Relaxed structures: Cu7GaAl4

One point defect at a time was put into Cu7GaAl4: Cu-on-Al antisite (next to 4 Al and 8 Cu); Ga-on-Al antisite (next to 4 Al and 8 Cu). The perfect cell has 24 atoms. Its lattice was held, and the atoms relaxed.

Cu7GaAl4 (P-1), relaxed in PBEsol:
{"group": "P-1", "cell": {"a": 4.637, "b": 5.172, "c": 6.489, "alpha": 91.41, "beta": 102.85, "gamma": 90.25}, "sites": [["Al", "2i", 0.2223, 0.0089, 0.6817], ["Al", "2i", 0.2983, 0.274, 0.3365], ["Cu", "1a", 0, 0, 0], ["Cu", "2i", 0.213, 0.5042, 0.6651], ["Cu", "2i", 0.2756, 0.7682, 0.3373], ["Cu", "2i", 0.4938, 0.7486, 0.0011], ["Ga", "1c", 0, 0.5, 0]]}

Cu7GaAl4 (P-1), relaxed in r2SCAN+D3(BJ)-ATM:
{"group": "P-1", "cell": {"a": 4.623, "b": 5.16, "c": 6.482, "alpha": 91.3, "beta": 102.82, "gamma": 90.36}, "sites": [["Al", "2i", 0.2216, 0.0078, 0.6805], ["Al", "2i", 0.2975, 0.2731, 0.3365], ["Cu", "1a", 0, 0, 0], ["Cu", "2i", 0.2131, 0.5037, 0.6652], ["Cu", "2i", 0.2768, 0.7677, 0.3369], ["Cu", "2i", 0.4957, 0.749, 0.0008], ["Ga", "1c", 0, 0.5, 0]]}

A neutral Cu-on-Al antisite (next to 4 Al and 8 Cu) in Cu7GaAl4 (P-1), 24-atom cell, relaxed in r2SCAN:
24
Lattice="4.6175 5.1852 0.005 4.6679 -5.1792 0.0401 -3.1655 0.1372 -6.3561" pbc="T T T"
Ga 1.493 -2.457 -6.294
Cu 3.78 -1.161 -6.3
Cu -0.851 1.429 -6.327
Al -0.005 0.046 -4.333
Al 4.649 0.061 -4.261
Cu 2.264 4.035 -4.262
Cu 4.65 -2.517 -4.185
Cu 2.296 -1.121 -4.178
Al 2.362 1.493 -4.212
Cu 4.616 2.671 -4.186
Al 2.37 -3.708 -4.113
Cu 3.89 -3.911 -2.092
Cu 1.483 -2.516 -2.093
Al 3.829 -1.337 -2.088
Cu 6.115 0.071 -2.103
Cu 3.821 1.307 -2.105
Cu 1.464 2.643 -2.119
Al 3.643 3.911 -2.122
Al 1.506 0.073 -2.015
Cu 2.328 -1.308 0.007
Cu 4.668 0.007 -0.002
Cu 9.282 0.004 0.044
Cu 6.971 1.281 0.002
Ga 4.625 2.588 -0.014

A neutral Cu-on-Al antisite (next to 4 Al and 8 Cu) in Cu7GaAl4 (P-1), 24-atom cell, relaxed in PBEsol:
24
Lattice="4.6114 5.1743 0.0034 4.6625 -5.169 0.0431 -3.1626 0.1399 -6.3407" pbc="T T T"
Ga 1.489 -2.452 -6.274
Cu 3.764 -1.158 -6.281
Cu -0.844 1.431 -6.314
Al -0.003 0.043 -4.331
Al 4.643 0.058 -4.256
Cu 2.254 4.03 -4.252
Cu 4.642 -2.513 -4.173
Cu 2.289 -1.115 -4.163
Al 2.363 1.497 -4.203
Cu 4.609 2.667 -4.176
Al 2.37 -3.696 -4.096
Cu 3.891 -3.905 -2.086
Cu 1.48 -2.512 -2.085
Al 3.825 -1.336 -2.079
Cu 6.109 0.075 -2.094
Cu 3.822 1.305 -2.101
Cu 1.46 2.64 -2.115
Al 3.629 3.904 -2.117
Al 1.505 0.076 -2.004
Cu 2.318 -1.309 0.009
Cu 4.666 0.008 -0.004
Cu 6.968 1.278 -0.003
Ga 4.616 2.585 -0.014
Cu 4.609 5.173 0.002

A neutral Cu-on-Al antisite (next to 4 Al and 8 Cu) in Cu7GaAl4 (P-1), 24-atom cell, relaxed in r2SCAN+D3(BJ)-ATM:
24
Lattice="4.5932 5.1582 0.0073 4.6536 -5.1613 0.0391 -3.1535 0.1377 -6.3345" pbc="T T T"
Ga 1.488 -2.45 -6.273
Cu 3.765 -1.161 -6.278
Cu -0.85 1.422 -6.306
Al -0.005 0.046 -4.317
Cu 4.634 -2.51 -4.172
Cu 2.287 -1.119 -4.164
Al 4.628 0.057 -4.245
Al 2.35 1.484 -4.196
Cu 4.596 2.655 -4.171
Cu 2.25 4.015 -4.245
Al 2.365 -3.694 -4.1
Cu 3.876 -3.9 -2.086
Cu 1.477 -2.509 -2.085
Al 3.813 -1.337 -2.081
Cu 6.089 0.063 -2.095
Cu 3.802 1.295 -2.097
Cu 1.454 2.628 -2.11
Al 3.626 3.888 -2.113
Al 1.499 0.068 -2.009
Cu 2.32 -1.305 0.007
Cu 4.649 0.002 -0.001
Cu 9.243 -0.004 0.046
Cu 6.94 1.269 0.003
Ga 4.602 2.573 -0.011

A neutral Ga-on-Al antisite (next to 4 Al and 8 Cu) in Cu7GaAl4 (P-1), 24-atom cell, relaxed in r2SCAN:
24
Lattice="4.6175 5.1852 0.005 4.6679 -5.1792 0.0401 -3.1655 0.1372 -6.3561" pbc="T T T"
Cu 1.505 -5.037 -6.309
Ga 1.487 -2.451 -6.321
Cu 3.784 -1.169 -6.305
Ga 1.455 2.739 -6.341
Al -0.021 0.051 -4.321
Al 4.617 0.055 -4.292
Al 2.38 -3.675 -4.178
Cu 4.644 -2.518 -4.181
Cu 2.271 -1.113 -4.187
Al 2.352 1.504 -4.206
Cu 4.617 2.666 -4.201
Cu 2.251 4.061 -4.219
Cu 3.896 -3.922 -2.102
Cu 1.489 -2.516 -2.107
Al 3.77 -1.368 -2.109
Cu 3.836 1.27 -2.125
Cu 1.474 2.647 -2.126
Al 3.736 3.831 -2.126
Al 1.505 0.083 -2.016
Ga 6.146 0.088 -2.005
Cu 2.31 -1.301 0.015
Cu 4.643 0.006 0.02
Cu 2.339 1.301 0.003
Cu 6.979 1.305 0.022

A neutral Ga-on-Al antisite (next to 4 Al and 8 Cu) in Cu7GaAl4 (P-1), 24-atom cell, relaxed in PBEsol:
24
Lattice="4.6114 5.1743 0.0034 4.6625 -5.169 0.0431 -3.1626 0.1399 -6.3407" pbc="T T T"
Cu 1.503 -5.024 -6.29
Ga 1.485 -2.443 -6.304
Cu -0.864 -1.162 -6.321
Cu 3.769 -1.166 -6.286
Ga 1.453 2.736 -6.327
Al -0.022 0.049 -4.316
Al 4.61 0.053 -4.287
Al 2.381 -3.661 -4.166
Cu 4.64 -2.513 -4.169
Cu 2.262 -1.106 -4.173
Al 2.353 1.508 -4.197
Cu 4.612 2.66 -4.191
Cu 2.24 4.058 -4.206
Cu 3.895 -3.918 -2.096
Cu 1.485 -2.509 -2.1
Al 3.761 -1.37 -2.101
Cu 3.838 1.264 -2.122
Cu 1.47 2.646 -2.122
Al 3.726 3.82 -2.121
Al 1.504 0.088 -2.004
Ga 6.137 0.092 -1.992
Cu 4.637 0.005 0.02
Cu 2.345 1.3 -0.001
Cu 6.978 1.304 0.019

A neutral Ga-on-Al antisite (next to 4 Al and 8 Cu) in Cu7GaAl4 (P-1), 24-atom cell, relaxed in r2SCAN+D3(BJ)-ATM:
24
Lattice="4.5932 5.1582 0.0073 4.6536 -5.1613 0.0391 -3.1535 0.1377 -6.3345" pbc="T T T"
Cu 1.503 -5.019 -6.289
Ga 1.482 -2.443 -6.299
Cu 3.768 -1.169 -6.282
Ga 1.446 2.724 -6.317
Al -0.021 0.051 -4.305
Al 4.598 0.051 -4.276
Al 2.373 -3.663 -4.165
Cu 4.628 -2.512 -4.167
Cu 2.263 -1.112 -4.172
Al 2.34 1.495 -4.191
Cu 4.596 2.649 -4.185
Cu 2.237 4.041 -4.202
Cu 3.882 -3.911 -2.095
Cu 1.484 -2.508 -2.099
Al 3.755 -1.367 -2.101
Cu 3.818 1.259 -2.116
Cu 1.464 2.633 -2.117
Al 3.716 3.809 -2.117
Al 1.498 0.079 -2.01
Ga 6.119 0.079 -1.999
Cu 2.302 -1.298 0.016
Cu 4.624 0.001 0.021
Cu 2.327 1.293 0.002
Cu 6.948 1.293 0.022
